Relaxed structures: SnSiO4

Films of SnSiO4 with (010) faces were cut to different thicknesses. Each has the bulk's composition, and bare surfaces. Indices refer to the conventional cell of the ordered crystal (P21212). The in-plane lattice was held at the bulk's, and all atoms relaxed.

SnSiO4 (P21212), relaxed in r2SCAN (VASP):
{"group": "P2_12_12", "cell": {"a": 4.364, "b": 4.913, "c": 5.424}, "sites": [["O", "4c", 0.2159, 0.1483, 0.8375], ["O", "4c", 0.2457, 0.1796, 0.3833], ["Si", "2a", 0, 0, 0.5858], ["Sn", "2b", 0, 0.5, 0.8998]]}

The (010) surface of SnSiO4 (P21212), 4.9 Å film, relaxed in r2SCAN (VASP):
12
Lattice="5.4245 0 0 0 4.3645 0 0 0 17.2389" pbc="T T F"
O 3.73 1.453 6.413
O 1.358 1.086 6.609
Sn 5.133 0.68 7.485
Si 2.558 1.607 7.513
O 5.008 3.118 7.9
O 2.241 2.967 8.382
O 3.184 0.785 8.857
O 0.417 0.936 9.339
Si 2.866 3.79 9.726
Sn 0.291 2.862 9.754
O 4.067 3.268 10.63
O 1.694 3.636 10.826

The (010) surface of SnSiO4 (P21212), 4.9 Å film, relaxed in PBEsol (VASP):
12
Lattice="5.4463 0 0 0 4.3691 0 0 0 17.2389" pbc="T T F"
O 3.736 1.441 6.403
O 1.359 1.077 6.587
Sn 5.153 0.7 7.489
Si 2.559 1.595 7.517
O 5.006 3.129 7.899
O 2.239 2.981 8.364
O 3.207 0.797 8.875
O 0.44 0.944 9.34
Si 2.887 3.779 9.722
Sn 0.293 2.885 9.75
O 4.088 3.261 10.652
O 1.71 3.626 10.836

The (010) surface of SnSiO4 (P21212), 7.4 Å film, relaxed in r2SCAN (VASP):
18
Lattice="5.4245 0 0 0 4.3645 0 0 0 19.6952" pbc="T T F"
O 4.509 0.673 6.421
O 2.067 1.386 6.6
Sn 0.697 0.013 7.292
Si 3.482 1.541 7.387
O 4.541 2.788 7.852
O 1.972 3.362 8.408
O 3.33 0.976 9.002
O 0.725 0.946 9.084
Si 2.036 0 9.848
Sn 4.806 2.182 9.848
O 0.725 3.418 10.612
O 3.33 3.389 10.694
O 1.972 1.003 11.287
O 4.541 1.576 11.843
Si 3.482 2.823 12.308
Sn 0.697 4.351 12.403
O 2.067 2.978 13.095
O 4.509 3.691 13.275

The (010) surface of SnSiO4 (P21212), 7.4 Å film, relaxed in PBEsol (VASP):
18
Lattice="5.4463 0 0 0 4.3691 0 0 0 19.6952" pbc="T T F"
O 4.515 0.668 6.411
O 2.072 1.396 6.58
Sn 0.696 0.03 7.288
Si 3.487 1.55 7.388
O 4.564 2.794 7.854
O 1.984 3.365 8.391
O 3.344 0.976 9.008
O 0.741 0.954 9.085
Si 2.05 0 9.848
Sn 4.831 2.185 9.848
O 0.741 3.415 10.61
O 3.344 3.393 10.687
O 1.984 1.005 11.304
O 4.564 1.575 11.841
Si 3.487 2.819 12.307
Sn 0.696 4.339 12.408
O 2.072 2.973 13.115
O 4.515 3.701 13.284

The (010) surface of SnSiO4 (P21212), 9.8 Å film, relaxed in r2SCAN (VASP):
24
Lattice="5.4245 0 0 0 4.3645 0 0 0 22.1515" pbc="T T F"
O 4.661 0.756 6.414
O 2.221 1.488 6.572
Sn 0.855 0.19 7.319
Si 3.62 1.597 7.382
O 4.632 2.879 7.818
O 2.034 3.444 8.426
O 3.475 1.015 8.985
O 0.894 1.093 9.138
Sn 4.916 2.388 9.784
Si 2.183 0.06 9.88
O 3.317 3.345 10.716
O 0.838 3.565 10.658
O 2.107 1.163 11.435
O 4.587 1.383 11.494
Si 3.241 2.242 12.271
Sn 0.509 0.206 12.368
O 4.531 3.276 13.014
O 1.95 3.197 13.167
O 3.391 1.262 13.726
O 0.792 0.697 14.334
Sn 4.57 2.372 14.832
Si 1.805 3.779 14.77
O 3.204 3.67 15.579
O 0.763 2.938 15.738

The (010) surface of SnSiO4 (P21212), 9.8 Å film, relaxed in PBEsol (VASP):
24
Lattice="5.4463 0 0 0 4.3691 0 0 0 22.1515" pbc="T T F"
O 4.674 0.745 6.399
O 2.231 1.49 6.549
Sn 0.857 0.208 7.318
Si 3.63 1.593 7.381
O 4.652 2.881 7.812
O 2.037 3.444 8.416
O 3.491 1.009 8.989
O 0.903 1.102 9.14
Sn 4.938 2.401 9.78
Si 2.194 0.061 9.88
O 3.331 3.347 10.717
O 0.849 3.564 10.665
O 2.116 1.162 11.435
O 4.597 1.38 11.486
Si 3.253 2.246 12.271
Sn 0.508 0.216 12.372
O 4.543 3.286 13.012
O 1.956 3.194 13.163
O 3.409 1.259 13.735
O 0.795 0.696 14.339
Sn 4.59 2.393 14.833
Si 1.817 3.777 14.771
O 3.216 3.675 15.602
O 0.772 2.929 15.752
